Orthorhombic Mn3Co2NiSi6 from first principles

Mn3Co2NiSi6 was built from MnCoGe2 (P6/mmm; itself made from FeGe by substitution) by replacing 33.3% of the Co by Ir in an ordered pattern, then replacing Ir by Ni, then replacing Ge by Si.

Structure relaxed by PBEsol in a DFT program. Relaxed separately: the machine-learned potential MACE-MPA-0 and r2SCAN.

Computing times, on virtual CPUs of a shared Intel Xeon (Granite Rapids) server
Method | k-points | One run
PBEsol | 7×7×4 | 2.7 min on 4 CPUs
r2SCAN | 7×7×4 | 98 s on 6 CPUs
MACE-MPA-0 | n/a | under 1 s on 1 CPU
One run is the wall time to compute the 12-atom cell from scratch, at fixed geometry with those k-points, plus any analysis of its bands, orbitals and charges, which differs between methods.

The density of states is a broadened average over interpolated bands, and can be 20% or more from the value at the Fermi level itself. The formation energy's elemental references include antiferromagnetic fcc Mn. The spins were started parallel, and another order may lie lower.

The crystal is orthorhombic (Cmmm). Its primitive cell in POSCAR format:
Mn3Co2NiSi6
1.0
4.8529 0 0
-2.4265 4.1232 0
0 0 7.6324
Mn Ni Co Si
3 1 2 6
Direct
0.5 0 0.5
0.5 0.5 0.5
0 0.5 0.5
0.5 0 0
0.5 0.5 0
0 0.5 0
0 0 0
0.3291 0.6582 0.2466
0.6709 0.3418 0.2466
0 0 0.5
0.3291 0.6582 0.7534
0.6709 0.3418 0.7534

At 0 K, MACE-MPA-0 finds it unstable, with imaginary vibration at the zone centre (down to 87i cm⁻¹).

Property | PBEsol | MACE-MPA-0 | r2SCAN
Formation energy (eV/atom) | −0.419 | −0.314 | n/a
Spin moment per atom (μB) | 0.30 | n/a | 0.45
Volume per atom (Å³) | 12.73 | 13.22 | n/a
Bulk modulus (GPa) | n/a | 150 | n/a
Density of states within 0.4 eV of E_F (states/eV per atom) | 0.66 | n/a | 0.39

It has no band gap in PBEsol, and the states at the Fermi level are mainly Mn d.